Cu2Nb2SeS5 (Cm)

Cu2Nb2SeS5 was built from AgNbSe3 (Cmcm) by replacing 83.3% of the Se by S in an ordered pattern, then replacing Ag by Cu.

We optimised the atoms and lattice with plane-wave r2SCAN in VASP, keeping the symmetry. For comparison we relaxed it with PBEsol (VASP) and the machine-learned potential SevenNet-0.

Computing times, on virtual CPUs of a shared Intel Xeon server
Method | k-points | One run
r2SCAN (VASP) | 10×10×5 | 6.2 min on 16 CPUs
PBEsol (VASP) | 10×10×5 | 4.2 min on 4 CPUs
SevenNet-0 | n/a | under 1 s on 1 CPU
One run is the wall time to compute the 10-atom cell from scratch, at fixed geometry with those k-points, plus any analysis of its bands, orbitals and charges, which differs between methods.

The formation energy's elemental references include the S8 molecule. The density of states is a broadened average over interpolated bands, and can be 20% or more from the value at the Fermi level itself.

Method | Formation energy (eV/atom) | Volume per atom (Å³) | Bulk modulus (GPa) | Density of states at E_F (states/eV per atom)
r2SCAN | −0.803 | 16.90 | n/a | 0.06
PBEsol | −0.754 | 16.29 | n/a | 0.07
SevenNet-0 | −0.592 | 17.10 | 76 | n/a

It has no band gap in r2SCAN, and the states at the Fermi level are mainly Nb d, Cu d and S p.

At 0 K, SevenNet-0 finds no imaginary vibration in a supercell of 80 atoms.

data_Cu2Nb2SeS5
_symmetry_space_group_name_H-M 'Cm'
_symmetry_Int_Tables_number 8
_cell_length_a 12.587
_cell_length_b 3.433
_cell_length_c 7.822
_cell_angle_alpha 90
_cell_angle_beta 90.16
_cell_angle_gamma 90
loop_
_atom_site_label
_atom_site_fract_x
_atom_site_fract_y
_atom_site_fract_z
S1 0.9164 0 0.249
S2 0.0856 0 0.7517
S3 0.3347 0 0.5544
Se1 0.6531 0 0.4221
S4 0.6655 0 0.055
S5 0.3406 0 0.9192
Nb1 0.2668 0 0.2354
Nb2 0.7382 0 0.7445
Cu1 0.0321 0 0.0326
Cu2 0.967 0 0.536